Relaxed structures: MnAl3

In MnAl3, one Al atom in 27 (site 1 of 2) was replaced by Zn, Ga or Pb. All runs used one cell of 36 atoms, in which the atoms and the lattice relaxed.

MnAl3 (I4/mmm), spin-polarized, relaxed in PBEsol:
{"group": "I4/mmm", "cell": {"a": 3.748, "c": 7.838}, "sites": [["Al", "2b", 0, 0, 0.5], ["Al", "4d", 0, 0.5, 0.25], ["Mn", "2a", 0, 0, 0]]}

MnAl3 (I4/mmm), spin-polarized, relaxed in r2SCAN:
{"group": "I4/mmm", "cell": {"a": 3.763, "c": 7.883}, "sites": [["Al", "2b", 0, 0, 0.5], ["Al", "4d", 0, 0.5, 0.25], ["Mn", "2a", 0, 0, 0]]}

Zn substituting for Al (site 1 of 2) in MnAl3 (I4/mmm), 1 in 27, spin-polarized, relaxed in PBEsol:
{"group": "I4/mmm", "cell": {"a": 11.238, "c": 7.812}, "sites": [["Al", "4d", 0, 0.5, 0.25], ["Al", "8h", 0.1656, 0.1656, 0], ["Al", "8j", 0, 0.3335, 0.5], ["Al", "16k", 0.1668, 0.3332, 0.25], ["Al", "16n", 0, 0.1659, 0.2535], ["Mn", "2a", 0, 0, 0], ["Mn", "8h", 0.1687, 0.1687, 0.5], ["Mn", "8i", 0, 0.3333, 0], ["Zn", "2b", 0, 0, 0.5]]}

Zn substituting for Al (site 1 of 2) in MnAl3 (I4/mmm), 1 in 27, spin-polarized, relaxed in r2SCAN:
{"group": "I4/mmm", "cell": {"a": 11.281, "c": 7.851}, "sites": [["Al", "4d", 0, 0.5, 0.25], ["Al", "8h", 0.1659, 0.1659, 0], ["Al", "8j", 0, 0.3334, 0.5], ["Al", "16k", 0.1668, 0.3332, 0.25], ["Al", "16n", 0, 0.166, 0.2528], ["Mn", "2a", 0, 0, 0], ["Mn", "8h", 0.1685, 0.1685, 0.5], ["Mn", "8i", 0, 0.3334, 0], ["Zn", "2b", 0, 0, 0.5]]}

Ga substituting for Al (site 1 of 2) in MnAl3 (I4/mmm), 1 in 27, spin-polarized, relaxed in PBEsol:
{"group": "I4/mmm", "cell": {"a": 11.239, "c": 7.839}, "sites": [["Al", "4d", 0, 0.5, 0.25], ["Al", "8h", 0.1667, 0.1667, 0], ["Al", "8j", 0, 0.3333, 0.5], ["Al", "16k", 0.1666, 0.3334, 0.25], ["Al", "16n", 0, 0.1666, 0.2496], ["Ga", "2b", 0, 0, 0.5], ["Mn", "2a", 0, 0, 0], ["Mn", "8h", 0.1666, 0.1666, 0.5], ["Mn", "8i", 0, 0.3337, 0]]}

Ga substituting for Al (site 1 of 2) in MnAl3 (I4/mmm), 1 in 27, spin-polarized, relaxed in r2SCAN:
{"group": "I4/mmm", "cell": {"a": 11.29, "c": 7.885}, "sites": [["Al", "4d", 0, 0.5, 0.25], ["Al", "8h", 0.1666, 0.1666, 0], ["Al", "8j", 0, 0.3335, 0.5], ["Al", "16k", 0.1666, 0.3334, 0.25], ["Al", "16n", 0, 0.1667, 0.2495], ["Ga", "2b", 0, 0, 0.5], ["Mn", "2a", 0, 0, 0], ["Mn", "8h", 0.1667, 0.1667, 0.5], ["Mn", "8i", 0, 0.3335, 0]]}

Pb substituting for Al (site 1 of 2) in MnAl3 (I4/mmm), 1 in 27, spin-polarized, relaxed in PBEsol:
{"group": "I4/mmm", "cell": {"a": 11.333, "c": 7.919}, "sites": [["Al", "4d", 0, 0.5, 0.25], ["Al", "8h", 0.1682, 0.1682, 0], ["Al", "8j", 0, 0.3321, 0.5], ["Al", "16k", 0.1666, 0.3334, 0.25], ["Al", "16n", 0, 0.1708, 0.2392], ["Mn", "2a", 0, 0, 0], ["Mn", "8h", 0.172, 0.172, 0.5], ["Mn", "8i", 0, 0.3356, 0], ["Pb", "2b", 0, 0, 0.5]]}

Pb substituting for Al (site 1 of 2) in MnAl3 (I4/mmm), 1 in 27, spin-polarized, relaxed in r2SCAN:
{"group": "I4/mmm", "cell": {"a": 11.416, "c": 7.971}, "sites": [["Al", "4d", 0, 0.5, 0.25], ["Al", "8h", 0.1679, 0.1679, 0], ["Al", "8j", 0, 0.3326, 0.5], ["Al", "16k", 0.1665, 0.3335, 0.25], ["Al", "16n", 0, 0.1712, 0.2393], ["Mn", "2a", 0, 0, 0], ["Mn", "8h", 0.1715, 0.1715, 0.5], ["Mn", "8i", 0, 0.3354, 0], ["Pb", "2b", 0, 0, 0.5]]}
